Relaxed structures: MgCdSn2O4

In MgCdSn2O4, every Sn atom was replaced by Cu, Zn, Ge or Pb. Each began in the structure of MgCdSn2O4, and the atoms and the lattice relaxed within its symmetry.

MgCdSn2O4 (P4mm), unstable to distortion according to a learned potential, relaxed in r2SCAN+rVV10 (VASP):
{"group": "P4mm", "cell": {"a": 3.921, "c": 7.738}, "sites": [["Cd", "1b", 0.5, 0.5, 0.3352], ["Mg", "1a", 0, 0, 0.0958], ["O", "2c", 0, 0.5, 0.0609], ["O", "2c", 0, 0.5, 0.4712], ["Sn", "1a", 0, 0, 0.6004], ["Sn", "1b", 0.5, 0.5, 0.9044]]}

MgCdSn2O4 (P4mm), unstable to distortion according to a learned potential, relaxed in rev-vdW-DF2 (VASP):
{"group": "P4mm", "cell": {"a": 3.959, "c": 7.87}, "sites": [["Cd", "1b", 0.5, 0.5, 0.3382], ["Mg", "1a", 0, 0, 0.0984], ["O", "2c", 0, 0.5, 0.0593], ["O", "2c", 0, 0.5, 0.4695], ["Sn", "1a", 0, 0, 0.5995], ["Sn", "1b", 0.5, 0.5, 0.9062]]}

MgCdCu2O4 (P4mm), unstable to distortion according to a learned potential, relaxed in rev-vdW-DF2 (VASP):
{"group": "P4mm", "cell": {"a": 3.926, "c": 6.897}, "sites": [["Cd", "1b", 0.5, 0.5, 0.3735], ["Cu", "1a", 0, 0, 0.5606], ["Cu", "1b", 0.5, 0.5, 0.9855], ["Mg", "1a", 0, 0, 0], ["O", "2c", 0, 0.5, 0.0144], ["O", "2c", 0, 0.5, 0.5258]]}

MgCdZn2O4 (P4mm), unstable to distortion according to a learned potential, relaxed in r2SCAN+rVV10 (VASP):
{"group": "P4mm", "cell": {"a": 3.934, "c": 6.4}, "sites": [["Cd", "1b", 0.5, 0.5, 0.3648], ["Mg", "1a", 0, 0, 0.0504], ["O", "2c", 0, 0.5, 0.0176], ["O", "2c", 0, 0.5, 0.5331], ["Zn", "1a", 0, 0, 0.572], ["Zn", "1b", 0.5, 0.5, 0.9116]]}

MgCdZn2O4 (P4mm), unstable to distortion according to a learned potential, relaxed in rev-vdW-DF2 (VASP):
{"group": "P4mm", "cell": {"a": 3.988, "c": 6.725}, "sites": [["Cd", "1b", 0.5, 0.5, 0.3755], ["Mg", "1a", 0, 0, 0.0447], ["O", "2c", 0, 0.5, 0.0147], ["O", "2c", 0, 0.5, 0.5248], ["Zn", "1a", 0, 0, 0.5661], ["Zn", "1b", 0.5, 0.5, 0.9347]]}

MgCdGe2O4 (P4mm), unstable to distortion according to a learned potential, relaxed in r2SCAN+rVV10 (VASP):
{"group": "P4mm", "cell": {"a": 3.835, "c": 7.182}, "sites": [["Cd", "1b", 0.5, 0.5, 0.342], ["Ge", "1a", 0, 0, 0.6114], ["Ge", "1b", 0.5, 0.5, 0.9007], ["Mg", "1a", 0, 0, 0.0566], ["O", "2c", 0, 0.5, 0.0466], ["O", "2c", 0, 0.5, 0.4981]]}

MgCdGe2O4 (P4mm), unstable to distortion according to a learned potential, relaxed in rev-vdW-DF2 (VASP):
{"group": "P4mm", "cell": {"a": 3.877, "c": 7.341}, "sites": [["Cd", "1b", 0.5, 0.5, 0.3452], ["Ge", "1a", 0, 0, 0.6092], ["Ge", "1b", 0.5, 0.5, 0.9018], ["Mg", "1a", 0, 0, 0.0706], ["O", "2c", 0, 0.5, 0.043], ["O", "2c", 0, 0.5, 0.4936]]}

MgCdPb2O4 (P4mm), unstable to distortion according to a learned potential, relaxed in r2SCAN+rVV10 (VASP):
{"group": "P4mm", "cell": {"a": 3.998, "c": 7.976}, "sites": [["Cd", "1b", 0.5, 0.5, 0.3335], ["Mg", "1a", 0, 0, 0.1154], ["O", "2c", 0, 0.5, 0.0688], ["O", "2c", 0, 0.5, 0.4541], ["Pb", "1a", 0, 0, 0.5958], ["Pb", "1b", 0.5, 0.5, 0.9094]]}

MgCdPb2O4 (P4mm), unstable to distortion according to a learned potential, relaxed in rev-vdW-DF2 (VASP):
{"group": "P4mm", "cell": {"a": 4.033, "c": 8.089}, "sites": [["Cd", "1b", 0.5, 0.5, 0.3367], ["Mg", "1a", 0, 0, 0.1149], ["O", "2c", 0, 0.5, 0.0673], ["O", "2c", 0, 0.5, 0.4539], ["Pb", "1a", 0, 0, 0.5953], ["Pb", "1b", 0.5, 0.5, 0.9106]]}

MgCdZn2O4 (P4mm), held on the lattice of MgCdSn2O4, relaxed in r2SCAN+rVV10 (VASP):
{"group": "P4mm", "cell": {"a": 3.922, "c": 7.736}, "sites": [["Cd", "1b", 0.5, 0.5, 0.3773], ["Mg", "1a", 0, 0, 0.0454], ["O", "2c", 0, 0.5, 0.0249], ["O", "2c", 0, 0.5, 0.5038], ["Zn", "1a", 0, 0, 0.5427], ["Zn", "1b", 0.5, 0.5, 0.9773]]}

MgCdZn2O4 (P4mm), held on the lattice of MgCdSn2O4, relaxed in rev-vdW-DF2 (VASP):
{"group": "P4mm", "cell": {"a": 3.96, "c": 7.865}, "sites": [["Cd", "1b", 0.5, 0.5, 0.3782], ["Mg", "1a", 0, 0, 0.0451], ["O", "2c", 0, 0.5, 0.0251], ["O", "2c", 0, 0.5, 0.5019], ["Zn", "1a", 0, 0, 0.5428], ["Zn", "1b", 0.5, 0.5, 0.9799]]}
